Relaxed structures: Mg3S2Se

One point defect at a time was put into Mg3S2Se: Se-on-Mg antisite (site 1 of 3); Mg vacancy (site 3 of 3); S vacancy (site 2 of 2). The perfect cell has 48 atoms. Its lattice was held, and the atoms relaxed.

Mg3S2Se (Cc), relaxed in BEEF-vdW (VASP):
{"group": "Cc", "cell": {"a": 7.105, "b": 12.306, "c": 7.1, "beta": 109.37}, "sites": [["Mg", "4a", 0.0161, 0.2429, 0.5004], ["Mg", "4a", 0.0188, 0.4102, 0.013], ["Mg", "4a", 0.5, 0.417, 0.4994], ["S", "4a", 0.3861, 0.2524, 0.6298], ["S", "4a", 0.3868, 0.4174, 0.1294], ["Se", "4a", 0.3863, 0.0853, 0.1282]]}

Mg3S2Se (Cc), relaxed in r2SCAN+rVV10 (our DFT code):
{"group": "Cc", "cell": {"a": 7.028, "b": 12.18, "c": 7.023, "beta": 109.4}, "sites": [["Mg", "4a", 0.4816, 0.0895, 0.4873], ["Mg", "4a", 0.4842, 0.2565, 0.9994], ["Mg", "4a", 0.4995, 0.4172, 0.5004], ["S", "4a", 0.1131, 0.0828, 0.3706], ["S", "4a", 0.1139, 0.2476, 0.8702], ["Se", "4a", 0.1137, 0.4149, 0.3718]]}

A neutral Se-on-Mg antisite (site 1 of 3) in Mg3S2Se (Cc), 48-atom cell, relaxed in HSE06 (our DFT code):
48
Lattice="-5.8639 6.1101 6.6462 -5.8639 -6.1101 6.6462 8.2368 -6.1101 6.6451" pbc="T T T"
Mg -1.169 -1.023 3.316
S -2.228 -3.049 4.195
Se 1.249 -1.064 4.161
S -2.243 1.013 4.189
Mg -2.351 1.012 6.649
Mg -5.864 -5.095 6.656
Mg 1.232 -5.099 6.659
Mg -2.211 -3.004 6.656
Mg 1.202 -1.095 6.703
Mg -5.715 3.081 6.701
Mg -5.73 -1.033 6.772
Se -3.457 -5.071 7.498
Se 3.654 -5.068 7.515
S 0.089 -3.109 7.524
S -3.385 -1.037 7.505
Se 0.061 1.039 7.52
S -3.384 3.052 7.514
Mg 0.09 -7.163 9.966
Mg -6.932 -3.119 9.963
Mg 0.201 -3.092 9.978
Mg -3.493 -1.005 9.952
Mg -6.841 1.099 9.994
Mg -3.377 2.966 9.964
Mg -3.465 -5.018 10.056
Mg 3.673 -5.016 10.074
Mg 0.118 1.094 10.067
S -1.094 -5.092 10.672
S -1.07 -9.126 10.845
Se 2.492 -7.165 10.828
S -4.625 -3.006 10.813
Se -8.091 -1.01 10.829
Se -1.071 -1.05 10.832
S 2.485 -3.019 10.852
S -4.543 1.011 10.865
Se -1.907 -5.092 13.025
Mg -0.986 -9.09 13.292
Mg -4.65 -2.984 13.258
Mg -8.083 -1.066 13.382
Mg -0.991 -1.082 13.37
S 1.294 -9.176 14.15
S -2.359 -7.202 14.195
Se 1.35 -5.067 14.158
S -2.358 -3.014 14.191
S -5.763 -0.996 14.161
S 1.301 -1.022 14.154
Mg -2.274 -7.106 16.692
Mg -2.155 -3.165 16.694
S -3.423 -5.099 17.483

A neutral Se-on-Mg antisite (site 1 of 3) in Mg3S2Se (Cc), 48-atom cell, relaxed in PBEsol (our DFT code):
48
Lattice="-5.8499 6.0968 6.6305 -5.8499 -6.0968 6.6305 8.2186 -6.0968 6.6307" pbc="T T T"
Mg -1.166 -1.022 3.307
S -2.214 -3.047 4.19
Se 1.245 -1.072 4.151
S -2.232 1.011 4.177
Mg -5.844 -5.083 6.642
Mg 1.227 -5.088 6.64
Mg -2.208 -3.001 6.646
Mg -2.345 1.01 6.63
Mg 1.197 -1.093 6.688
Mg -5.709 3.065 6.688
Mg -5.725 -1.017 6.758
Se -3.448 -5.06 7.499
Se 3.646 -5.053 7.494
S 0.086 -3.107 7.514
S -3.383 -1.032 7.485
Se 0.058 1.035 7.505
S -3.383 3.042 7.493
Mg 0.102 -7.151 9.945
Mg -6.915 -3.111 9.937
Mg -3.482 -1.004 9.927
Mg -6.822 1.099 9.95
Mg -3.363 2.956 9.938
Mg 3.67 -5.003 10.048
Mg 0.21 -3.084 9.962
Mg 0.12 1.09 10.047
Mg -3.458 -5.01 10.059
S -1.084 -5.084 10.653
S -1.065 -9.105 10.819
Se 2.499 -7.151 10.803
S -4.616 -2.994 10.789
S 2.489 -3.009 10.83
Se -8.062 -1 10.804
Se -1.068 -1.049 10.807
S -4.533 1.007 10.833
Se -1.916 -5.081 12.986
Mg -4.635 -2.981 13.229
Mg -0.976 -9.068 13.26
Mg -0.985 -1.078 13.342
Mg -8.066 -1.061 13.355
S 1.299 -9.152 14.116
Se 1.278 -5.053 14.096
S -5.75 -0.993 14.131
S 1.306 -1.021 14.121
S -2.352 -7.195 14.16
S -2.354 -2.993 14.165
Mg -2.256 -7.087 16.651
Mg -2.138 -3.163 16.654
S -3.41 -5.088 17.444

A neutral Se-on-Mg antisite (site 1 of 3) in Mg3S2Se (Cc), 48-atom cell, relaxed in r2SCAN (our DFT code):
48
Lattice="-5.8623 6.107 6.6442 -5.8623 -6.107 6.6442 8.233 -6.107 6.6417" pbc="T T T"
Mg -1.167 -1.023 3.315
S -2.226 -3.048 4.197
Se 1.248 -1.067 4.159
S -2.241 1.013 4.188
Mg -2.349 1.012 6.647
Mg -5.857 -5.092 6.654
Mg 1.231 -5.096 6.656
Mg -2.213 -3.004 6.657
Mg 1.199 -1.094 6.698
Mg -5.717 3.079 6.699
Mg -5.733 -1.029 6.769
Se -3.456 -5.069 7.499
Se 3.651 -5.064 7.513
S 0.087 -3.108 7.523
S -3.387 -1.036 7.503
Se 0.06 1.037 7.517
S -3.386 3.05 7.51
Mg -3.491 -1.005 9.95
Mg 0.095 -7.164 9.962
Mg -6.93 -3.116 9.96
Mg 0.202 -3.086 9.976
Mg -6.844 1.097 9.989
Mg -3.377 2.965 9.96
Mg -3.467 -5.019 10.057
Mg 3.671 -5.015 10.069
Mg 0.117 1.09 10.061
S -1.091 -5.091 10.657
S -1.07 -9.124 10.839
Se 2.493 -7.161 10.825
S -4.625 -3.005 10.809
S 2.485 -3.017 10.848
Se -8.088 -1.009 10.827
Se -1.072 -1.049 10.828
S -4.545 1.01 10.861
Se -1.915 -5.089 13.014
Mg -0.984 -9.09 13.285
Mg -4.648 -2.984 13.255
Mg -8.083 -1.063 13.378
Mg -0.991 -1.074 13.364
S 1.295 -9.171 14.144
S 1.302 -1.019 14.148
S -2.362 -7.216 14.192
Se 1.34 -5.062 14.15
S -2.361 -2.992 14.192
S -5.764 -0.995 14.157
Mg -2.269 -7.101 16.685
Mg -2.154 -3.162 16.688
S -3.423 -5.096 17.475

A neutral Se-on-Mg antisite (site 1 of 3) in Mg3S2Se (Cc), 48-atom cell, relaxed in BEEF-vdW (VASP):
48
Lattice="-5.9081 6.153 6.6969 -5.9081 -6.153 6.6969 8.3021 -6.153 6.6987" pbc="T T T"
Mg -1.182 -1.029 3.339
S -2.244 -3.069 4.23
Se 1.257 -1.075 4.191
S -2.263 1.02 4.223
Mg -5.903 -5.129 6.706
Mg 1.236 -5.137 6.71
Mg -2.222 -3.022 6.709
Mg -2.366 1.019 6.701
Mg 1.217 -1.107 6.752
Mg -5.771 -1.039 6.83
Mg -5.757 3.105 6.751
Se -3.479 -5.106 7.558
Se 3.679 -5.103 7.578
S 0.092 -3.132 7.582
S -3.409 -1.044 7.564
Se 0.066 1.046 7.578
S -3.41 3.07 7.571
Mg 0.091 -7.225 10.038
Mg -6.987 -3.144 10.038
Mg -3.522 -1.013 10.028
Mg -3.399 2.981 10.038
Mg -3.489 -5.053 10.139
Mg 0.207 -3.113 10.052
Mg -6.89 1.112 10.068
Mg 0.121 1.101 10.146
Mg 3.703 -5.045 10.158
S -1.097 -5.132 10.738
S -1.078 -9.194 10.93
Se 2.508 -7.211 10.919
S -4.662 -3.028 10.895
S 2.503 -3.037 10.938
Se -1.08 -1.06 10.916
Se -8.155 -1.016 10.91
S -4.578 1.017 10.95
Se -1.917 -5.125 13.125
Mg -0.985 -9.16 13.394
Mg -4.674 -3.004 13.358
Mg -8.146 -1.079 13.484
Mg -0.988 -1.085 13.474
S 1.308 -9.242 14.261
S -2.376 -7.274 14.308
Se 1.361 -5.099 14.268
S -2.375 -3.008 14.315
S -5.809 -1.006 14.267
S 1.318 -1.026 14.264
Mg -2.292 -7.152 16.822
Mg -2.167 -3.183 16.831
S -3.447 -5.131 17.619

A neutral Se-on-Mg antisite (site 1 of 3) in Mg3S2Se (Cc), 48-atom cell, relaxed in r2SCAN+rVV10 (our DFT code):
48
Lattice="-5.8456 6.0902 6.6252 -5.8456 -6.0902 6.6252 8.2101 -6.0902 6.6232" pbc="T T T"
Mg -1.161 -1.02 3.306
Se 1.246 -1.065 4.148
S -2.216 -3.041 4.186
S -2.232 1.01 4.175
Mg -5.84 -5.078 6.634
Mg 1.227 -5.083 6.636
Mg -2.208 -2.995 6.639
Mg -2.342 1.009 6.627
Mg 1.195 -1.092 6.681
Mg -5.721 -1.022 6.749
Mg -5.705 3.067 6.68
Se -3.447 -5.054 7.48
Se 3.641 -5.048 7.49
S 0.086 -3.101 7.503
S -3.381 -1.031 7.48
Se 0.059 1.035 7.497
S -3.38 3.041 7.488
Mg 0.099 -7.146 9.935
Mg -6.909 -3.108 9.931
Mg -3.48 -1.003 9.92
Mg -3.366 2.956 9.931
Mg -3.454 -5.006 10.032
Mg 3.663 -5.001 10.039
Mg 0.206 -3.079 9.95
Mg -6.824 1.094 9.955
Mg 0.116 1.086 10.034
S -1.082 -5.079 10.626
S -1.067 -9.098 10.809
Se 2.49 -7.142 10.795
S -4.609 -2.996 10.779
S 2.482 -3.008 10.818
Se -8.061 -1.005 10.797
Se -1.069 -1.049 10.798
S -4.532 1.007 10.827
Se -1.914 -5.072 12.974
Mg -0.98 -9.062 13.248
Mg -4.634 -2.976 13.218
Mg -8.061 -1.06 13.342
Mg -0.988 -1.072 13.328
S 1.293 -9.145 14.104
Se 1.311 -5.048 14.1
S -5.748 -0.992 14.117
S 1.3 -1.017 14.108
S -2.353 -7.195 14.153
S -2.354 -2.98 14.157
Mg -2.259 -7.08 16.637
Mg -2.144 -3.156 16.642
S -3.412 -5.082 17.426

A neutral Mg vacancy (site 3 of 3) in Mg3S2Se (Cc), 48-atom cell, spin-polarized, relaxed in HSE06 (our DFT code):
47
Lattice="-5.8639 6.1101 6.6462 -5.8639 -6.1101 6.6462 8.2368 -6.1101 6.6451" pbc="T T T"
Mg -1.27 -1.06 3.325
Se 1.276 -1.007 3.965
S -2.296 -3.073 4.219
S -2.279 0.995 4.175
Mg -2.45 0.932 6.602
Mg -5.743 3.123 6.621
Mg -5.879 -5.11 6.67
Mg 1.158 -5.012 6.68
Mg -2.188 -3.04 6.699
Mg -5.791 -1.124 6.738
Se 3.613 -5.072 7.478
S 0.068 -3.033 7.455
S -3.464 -1.078 7.515
S -3.422 2.991 7.519
Se -3.473 -5.148 7.563
Mg 0.176 -3.115 9.855
Mg 0.034 -7.109 9.974
Mg 3.624 -5.009 10.024
Mg -6.935 -3.134 9.967
Mg -3.5 -1.002 9.969
Mg -3.346 2.884 9.983
Mg -3.285 -4.907 10.099
Mg -6.93 1.069 10.059
Mg 0.143 1.066 10.187
S -1.069 -9.133 10.839
Se 2.454 -7.156 10.825
S -1.003 -5.063 10.846
S -4.616 -3.013 10.839
S 2.457 -3.014 10.814
Se -8.156 -1.053 10.82
Se -1.082 -1.066 10.822
S -4.61 0.997 10.849
Mg -1.12 -8.997 13.336
Mg -1.123 -5.14 13.317
Mg -4.463 -2.873 13.273
Mg -8.084 -1.124 13.369
Mg -1.042 -1.092 13.378
S -2.324 -7.058 14.078
S 1.232 -9.214 14.156
Se 1.313 -5.07 14.154
Se -5.9 -4.844 14.23
S -2.216 -3.086 14.17
S -5.77 -1.012 14.158
S 1.282 -1.041 14.17
Mg -2.331 -7.128 16.483
Mg -2.22 -3.155 16.632
S -3.398 -5.124 17.503

A neutral Mg vacancy (site 3 of 3) in Mg3S2Se (Cc), 48-atom cell, spin-polarized, relaxed in r2SCAN (our DFT code):
47
Lattice="-5.8623 6.107 6.6442 -5.8623 -6.107 6.6442 8.233 -6.107 6.6417" pbc="T T T"
Mg -1.229 -1.043 3.356
Se 1.268 -1.008 4.108
S -2.297 -3.062 4.213
S -2.283 1.007 4.178
Mg -2.384 0.945 6.619
Mg -5.738 3.125 6.635
Mg -5.88 -5.103 6.666
Mg 1.171 -5.04 6.657
Mg -2.21 -3.024 6.686
Mg -5.784 -1.11 6.729
Se 3.609 -5.063 7.481
S 0.055 -3.071 7.459
S -3.459 -1.058 7.506
S -3.421 2.992 7.528
Se -3.472 -5.137 7.56
Mg 0.16 -3.106 9.873
Mg 0.029 -7.109 9.959
Mg 3.623 -5.005 10.03
Mg -6.937 -3.129 9.963
Mg -3.493 -1 9.96
Mg -3.37 2.923 10
Mg -3.33 -4.942 10.108
Mg -6.936 1.074 10.056
Mg 0.143 1.061 10.101
S -1.068 -9.139 10.814
Se 2.444 -7.146 10.816
S -1.024 -5.066 10.826
S -4.619 -3.005 10.822
S 2.444 -3.012 10.819
Se -1.08 -1.053 10.821
Se -8.163 -1.047 10.813
S -4.613 0.998 10.833
Mg -1.11 -9.021 13.297
Mg -1.127 -5.098 13.288
Mg -4.489 -2.92 13.265
Mg -8.093 -1.121 13.366
Mg -1.036 -1.079 13.377
S 1.229 -9.197 14.145
S -2.289 -7.051 14.085
Se 1.297 -5.066 14.147
S -5.772 -1.023 14.142
Se -5.807 -4.967 14.154
S -2.224 -3.069 14.157
S 1.286 -1.034 14.182
Mg -2.35 -7.116 16.513
Mg -2.222 -3.141 16.619
S -3.408 -5.107 17.494

A neutral Mg vacancy (site 3 of 3) in Mg3S2Se (Cc), 48-atom cell, spin-polarized, relaxed in BEEF-vdW (VASP):
47
Lattice="-5.9081 6.153 6.6969 -5.9081 -6.153 6.6969 8.3021 -6.153 6.6987" pbc="T T T"
Mg -1.225 -1.035 3.373
S -2.316 -3.067 4.239
Se 1.265 -1.01 4.187
S -2.301 1.024 4.209
Mg 1.193 -5.109 6.7
Mg -2.229 -3.018 6.727
Mg -2.385 0.984 6.674
Mg -5.788 3.162 6.696
Mg -5.818 -1.113 6.784
Se 3.643 -5.103 7.546
S 0.039 -3.159 7.55
Se -3.495 -5.159 7.612
S -3.478 -1.042 7.558
S -3.463 3.028 7.598
Mg 0.024 -7.167 10.04
Mg -6.984 -3.154 10.04
Mg 0.153 -3.148 9.986
Mg -3.52 -1.004 10.03
Mg 3.662 -5.037 10.12
Mg -6.992 1.097 10.147
Mg 0.145 1.074 10.127
Mg -3.406 2.966 10.092
Mg -3.381 -4.99 10.195
S -1.076 -9.213 10.894
Se 2.461 -7.196 10.905
S -1.052 -5.117 10.92
S -4.652 -3.017 10.905
S 2.46 -3.039 10.919
Se -8.219 -1.053 10.91
Se -1.085 -1.054 10.9
S -4.648 1.01 10.915
Mg 2.376 -11.294 13.4
Mg -1.077 -9.118 13.387
Mg -1.14 -5.123 13.396
Mg -4.545 -2.963 13.374
Mg -8.156 -1.131 13.489
Mg -1.047 -1.093 13.478
S -2.223 -7.13 14.24
Se -5.828 -5.053 14.22
S 1.264 -9.266 14.261
Se 1.305 -5.101 14.269
S -2.252 -3.091 14.268
S -5.817 -1.036 14.259
S 1.289 -1.031 14.287
Mg -2.364 -7.174 16.685
Mg -2.236 -3.162 16.748
S -3.44 -5.139 17.621

A neutral Mg vacancy (site 3 of 3) in Mg3S2Se (Cc), 48-atom cell, spin-polarized, relaxed in r2SCAN+rVV10 (our DFT code):
47
Lattice="-5.8456 6.0902 6.6252 -5.8456 -6.0902 6.6252 8.2101 -6.0902 6.6232" pbc="T T T"
Mg -1.212 -1.042 3.367
S -2.292 -3.056 4.206
Se 1.266 -1.009 4.173
S -2.275 1.005 4.169
Mg -5.864 -5.088 6.649
Mg 1.166 -5.02 6.636
Mg -2.367 0.938 6.605
Mg -5.717 3.117 6.617
Mg -2.201 -3.018 6.672
Mg -5.768 -1.108 6.708
S 0.072 -3.03 7.42
Se -3.462 -5.123 7.545
Se 3.599 -5.047 7.458
S -3.449 -1.057 7.486
S -3.408 2.981 7.514
Mg 0.162 -3.091 9.835
Mg 0.03 -7.089 9.924
Mg -6.919 -3.12 9.931
Mg -3.483 -0.999 9.934
Mg 3.615 -4.989 10.002
Mg -6.92 1.07 10.026
Mg -3.367 2.924 9.983
Mg -3.328 -4.941 10.09
Mg 0.145 1.052 10.062
S -1.062 -9.116 10.773
Se 2.437 -7.125 10.782
S -1.017 -5.047 10.785
S -4.609 -2.998 10.789
S 2.436 -3.001 10.788
Se -1.076 -1.051 10.795
Se -8.15 -1.045 10.774
S -4.603 0.994 10.801
Mg -1.114 -8.992 13.249
Mg -1.125 -5.081 13.241
Mg -4.478 -2.917 13.226
Mg -8.074 -1.119 13.324
Mg -1.024 -1.074 13.346
S -2.313 -7.025 14.023
S 1.217 -9.17 14.101
Se 1.29 -5.053 14.103
Se -5.764 -4.992 14.095
S -2.216 -3.059 14.117
S -5.756 -1.019 14.094
S 1.292 -1.031 14.158
Mg -2.352 -7.094 16.453
Mg -2.215 -3.132 16.572
S -3.397 -5.093 17.445

A neutral S vacancy (site 2 of 2) in Mg3S2Se (Cc), 48-atom cell, relaxed in HSE06 (our DFT code):
47
Lattice="-5.8639 6.1101 6.6462 -5.8639 -6.1101 6.6462 8.2368 -6.1101 6.6451" pbc="T T T"
Mg -1.13 -1.012 3.351
S -2.263 -3.024 4.191
S -2.257 1.013 4.187
Se 1.291 -1.04 4.254
Mg 1.189 -5.091 6.647
Mg -5.764 3.131 6.626
Mg -2.188 -2.958 6.658
Mg -5.764 -1.095 6.719
Mg -2.3 1.002 6.651
Mg 1.514 -1.103 6.837
Se -3.444 -5.053 7.492
Se 3.62 -5.03 7.489
S 0.13 -3.057 7.53
S -3.437 -1.01 7.506
Se 0.135 1.003 7.519
S -3.449 3.015 7.501
Mg 0.007 -7.121 9.955
Mg 3.652 -5.01 10.048
Mg -6.93 -3.13 9.952
Mg 0.12 -3.148 9.998
Mg -3.509 -1.012 9.971
Mg -6.939 1.091 10.034
Mg -3.4 2.982 9.974
Mg -3.411 -5.019 10.056
Mg 0.112 1.108 10.081
Se 2.44 -7.149 10.801
S -4.627 -3.026 10.83
S 2.448 -3.004 10.795
Se -8.188 -1.039 10.758
Se -1.09 -1.04 10.839
S -4.619 1.015 10.825
S -1.103 -9.114 10.868
S -1.099 -5.118 10.867
Mg 2.361 -11.202 13.268
Mg -1.13 -8.936 13.35
Mg -1.247 -5.245 13.344
Mg -4.571 -2.984 13.301
Mg -8.134 -1.091 13.336
Mg -1.047 -1.103 13.397
S 1.223 -9.177 14.13
Se 1.221 -5.087 14.118
S -5.802 -1.013 14.132
S -2.256 -3.126 14.152
S 1.286 -1.013 14.17
Mg -2.346 -7.124 16.415
Mg -2.203 -3.142 16.618
S -3.409 -5.123 17.442

A neutral S vacancy (site 2 of 2) in Mg3S2Se (Cc), 48-atom cell, relaxed in PBEsol (our DFT code):
47
Lattice="-5.8499 6.0968 6.6305 -5.8499 -6.0968 6.6305 8.2186 -6.0968 6.6307" pbc="T T T"
Mg -1.123 -1.009 3.347
S -2.257 -3.018 4.182
S -2.25 1.011 4.178
Se 1.292 -1.038 4.255
Mg 1.188 -5.08 6.633
Mg -2.176 -2.948 6.644
Mg -2.29 1 6.637
Mg -5.751 3.124 6.606
Mg -5.751 -1.092 6.702
Mg 1.525 -1.101 6.833
Se -3.436 -5.039 7.472
Se 3.618 -5.015 7.468
S 0.135 -3.048 7.517
S -3.428 -1.007 7.489
Se 0.14 0.996 7.505
S -3.441 3.007 7.483
Mg 0.005 -7.106 9.929
Mg -6.912 -3.122 9.925
Mg -3.499 -1.009 9.948
Mg -3.403 -5.008 10.033
Mg 3.645 -4.999 10.024
Mg 0.12 -3.146 9.981
Mg -6.922 1.088 10.006
Mg -3.391 2.977 9.95
Mg 0.112 1.109 10.065
Se -8.175 -1.036 10.723
Se 2.434 -7.134 10.772
S -4.616 -3.018 10.806
S 2.446 -2.992 10.765
Se -1.085 -1.038 10.816
S -4.607 1.013 10.8
S -1.102 -9.091 10.851
S -1.097 -5.11 10.851
Mg 2.355 -11.177 13.234
Mg -1.136 -8.896 13.328
Mg -1.257 -5.255 13.323
Mg -4.56 -2.977 13.272
Mg -8.12 -1.088 13.298
Mg -1.042 -1.104 13.37
S 1.216 -9.157 14.094
Se 1.213 -5.075 14.078
S -2.248 -3.127 14.119
S -5.791 -1.01 14.096
S 1.288 -1.011 14.142
Mg -2.341 -7.109 16.351
Mg -2.196 -3.137 16.581
S -3.396 -5.118 17.398

A neutral S vacancy (site 2 of 2) in Mg3S2Se (Cc), 48-atom cell, relaxed in r2SCAN (our DFT code):
47
Lattice="-5.8623 6.107 6.6442 -5.8623 -6.107 6.6442 8.233 -6.107 6.6417" pbc="T T T"
Mg -1.129 -1.011 3.351
S -2.263 -3.024 4.189
S -2.257 1.013 4.186
Se 1.29 -1.04 4.253
Mg 1.189 -5.089 6.645
Mg -2.297 1.002 6.649
Mg -5.764 3.128 6.624
Mg -2.188 -2.958 6.656
Mg -5.763 -1.092 6.716
Mg 1.514 -1.101 6.834
Se -3.444 -5.051 7.489
Se 3.618 -5.027 7.486
S 0.128 -3.055 7.527
S -3.437 -1.01 7.504
Se 0.134 1.002 7.517
S -3.448 3.014 7.497
Mg -6.928 -3.127 9.949
Mg 0.007 -7.118 9.951
Mg 3.648 -5.011 10.044
Mg 0.118 -3.146 9.996
Mg -3.506 -1.012 9.968
Mg -6.938 1.088 10.03
Mg -3.401 2.982 9.969
Mg -3.412 -5.02 10.05
Mg 0.11 1.106 10.077
Se 2.437 -7.145 10.797
S -4.625 -3.025 10.826
S 2.446 -3.002 10.79
Se -8.186 -1.038 10.755
Se -1.09 -1.039 10.836
S -4.618 1.014 10.821
S -1.104 -9.111 10.863
S -1.101 -5.116 10.864
Mg 2.361 -11.196 13.262
Mg -1.134 -8.929 13.347
Mg -1.248 -5.246 13.342
Mg -4.572 -2.984 13.297
Mg -8.134 -1.088 13.33
Mg -1.049 -1.099 13.391
S 1.221 -9.172 14.124
Se 1.22 -5.083 14.112
S -2.256 -3.124 14.146
S -5.802 -1.012 14.126
S 1.284 -1.012 14.165
Mg -2.345 -7.12 16.405
Mg -2.206 -3.138 16.613
S -3.409 -5.121 17.435

A neutral S vacancy (site 2 of 2) in Mg3S2Se (Cc), 48-atom cell, relaxed in BEEF-vdW (VASP):
47
Lattice="-5.9081 6.153 6.6969 -5.9081 -6.153 6.6969 8.3021 -6.153 6.6987" pbc="T T T"
Mg -1.146 -1.018 3.379
S -2.279 -3.047 4.225
S -2.275 1.022 4.221
Se 1.298 -1.047 4.291
Mg 1.2 -5.125 6.698
Mg -2.2 -2.971 6.71
Mg -2.321 1.016 6.704
Mg -5.811 3.158 6.675
Mg -5.804 -1.104 6.772
Mg 1.543 -1.111 6.901
Se 3.653 -5.066 7.545
Se -3.472 -5.083 7.551
S 0.134 -3.079 7.59
S -3.462 -1.013 7.564
Se 0.136 1.014 7.579
S -3.478 3.042 7.558
Mg 0.009 -7.173 10.024
Mg -6.98 -3.154 10.026
Mg -3.534 -1.02 10.045
Mg -3.427 3.005 10.048
Mg -3.438 -5.053 10.136
Mg 3.685 -5.048 10.125
Mg 0.127 -3.182 10.076
Mg -6.983 1.102 10.113
Mg 0.113 1.118 10.163
Se -8.248 -1.045 10.84
S -1.112 -9.175 10.945
Se 2.462 -7.203 10.885
S -1.108 -5.16 10.948
S -4.661 -3.045 10.913
S 2.468 -3.032 10.881
Se -1.095 -1.053 10.922
S -4.649 1.022 10.909
Mg 2.377 -11.281 13.374
Mg -1.135 -8.989 13.446
Mg -1.258 -5.294 13.445
Mg -4.603 -2.999 13.402
Mg -8.195 -1.095 13.442
Mg -1.051 -1.121 13.499
S 1.235 -9.24 14.241
Se 1.234 -5.122 14.229
S -5.844 -1.017 14.237
S -2.272 -3.155 14.263
S 1.296 -1.02 14.284
Mg -2.365 -7.178 16.549
Mg -2.214 -3.171 16.748
S -3.437 -5.159 17.581

A neutral S vacancy (site 2 of 2) in Mg3S2Se (Cc), 48-atom cell, relaxed in r2SCAN+rVV10 (our DFT code):
47
Lattice="-5.8456 6.0902 6.6252 -5.8456 -6.0902 6.6252 8.2101 -6.0902 6.6232" pbc="T T T"
Mg -1.124 -1.009 3.343
S -2.256 -3.015 4.178
Se 1.287 -1.037 4.244
S -2.25 1.01 4.174
Mg 1.187 -5.075 6.627
Mg -2.179 -2.948 6.638
Mg -2.289 0.999 6.631
Mg -5.748 3.12 6.602
Mg -5.746 -1.089 6.697
Mg 1.515 -1.097 6.819
Se -3.434 -5.035 7.467
Se 3.61 -5.012 7.463
S 0.131 -3.045 7.508
S -3.426 -1.006 7.483
Se 0.135 0.998 7.497
S -3.438 3.005 7.476
Mg 0.006 -7.098 9.921
Mg -6.908 -3.118 9.919
Mg -3.496 -1.009 9.94
Mg -3.39 2.974 9.941
Mg -3.402 -5.005 10.021
Mg 3.638 -4.997 10.015
Mg 0.117 -3.14 9.971
Mg -6.917 1.086 9.999
Mg 0.109 1.104 10.053
Se -8.164 -1.035 10.72
S -1.101 -9.084 10.837
Se 2.43 -7.126 10.765
S -1.098 -5.104 10.837
S -4.612 -3.017 10.796
S 2.441 -2.992 10.757
Se -1.086 -1.037 10.806
S -4.604 1.012 10.791
Mg 2.354 -11.165 13.223
Mg -1.136 -8.894 13.314
Mg -1.251 -5.243 13.309
Mg -4.558 -2.974 13.26
Mg -8.113 -1.085 13.289
Mg -1.045 -1.098 13.355
S 1.215 -9.147 14.082
Se 1.214 -5.068 14.069
S -2.248 -3.119 14.106
S -5.787 -1.009 14.085
S 1.283 -1.009 14.127
Mg -2.336 -7.101 16.345
Mg -2.198 -3.13 16.566
S -3.397 -5.11 17.384
